Relaxed structures: Na2SiO3

In Na2SiO3, a fraction x of the Si atoms was replaced by Ge. Every composition used one cell of 12 atoms with 2 of these sites, and the atoms and the lattice relaxed.

Na2SiO3 (Cmc21), relaxed in PBEsol (VASP):
{"group": "Cmc2_1", "cell": {"a": 10.548, "b": 6.097, "c": 4.819}, "sites": [["Na", "8b", 0.1653, 0.3387, 0.5021], ["O", "4a", 0, 0.0863, 0.378], ["O", "8b", 0.1304, 0.289, 0.9828], ["Si", "4a", 0, 0.1584, 0.0389]]}

Na4SiGeO6 (Cm), relaxed in PBEsol (VASP):
{"group": "Cm", "cell": {"a": 6.175, "b": 10.709, "c": 4.87, "beta": 90.11}, "sites": [["Ge", "2a", 0.3402, 0.5, 0.0358], ["Na", "4b", 0.1586, 0.3306, 0.5001], ["Na", "4b", 0.3376, 0.1633, 0.0027], ["O", "2a", 0.1048, 0, 0.8795], ["O", "2a", 0.4114, 0.5, 0.4001], ["O", "4b", 0.2048, 0.3613, 0.9801], ["O", "4b", 0.2896, 0.1287, 0.4768], ["Si", "2a", 0.1624, 0, 0.5385]]}
